Relaxed structures: SnSSe

In a sheet of SnSSe, every Sn atom was replaced by Ti, V, Ge or Hf. Each began in the structure of SnSSe, and the atoms and the in-plane lattice relaxed within its symmetry.

A sheet of TiSSe, relaxed in PBE (Quantum ESPRESSO):
6
Lattice="6.0159 0 0 0 3.468 0 0 0 16.1617" pbc="T T F"
Se 5.016 1.734 6.485
S 1.998 0 6.703
Ti 0 0 8.081
Ti 3.008 1.734 8.081
S 4.018 0 9.459
Se 1 1.734 9.677

A sheet of VSSe, spin-polarized, relaxed in PBE (Quantum ESPRESSO):
6
Lattice="5.6699 0 0 0 3.2624 0 0 0 16.131" pbc="T T F"
Se 4.73 1.631 6.44
S 1.885 0 6.646
V 0 0 8.065
V 2.835 1.631 8.065
S 3.785 0 9.485
Se 0.94 1.631 9.691

A sheet of GeSSe, relaxed in PBE (Quantum ESPRESSO):
6
Lattice="6.1256 0 0 0 3.5324 0 0 0 16.0695" pbc="T T F"
Se 5.105 1.766 6.488
S 2.03 0 6.67
Ge 0 0 8.035
Ge 3.063 1.766 8.035
S 4.096 0 9.4
Se 1.02 1.766 9.581

A sheet of TiSSe, held on the lattice of SnSSe, relaxed in PBE (Quantum ESPRESSO):
6
Lattice="6.55 0 0 0 3.7914 0 0 0 16.2401" pbc="T T F"
Se 5.47 1.896 6.661
S 2.171 0 6.89
Ti 0 0 8.12
Ti 3.275 1.896 8.12
S 4.379 0 9.351
Se 1.08 1.896 9.579
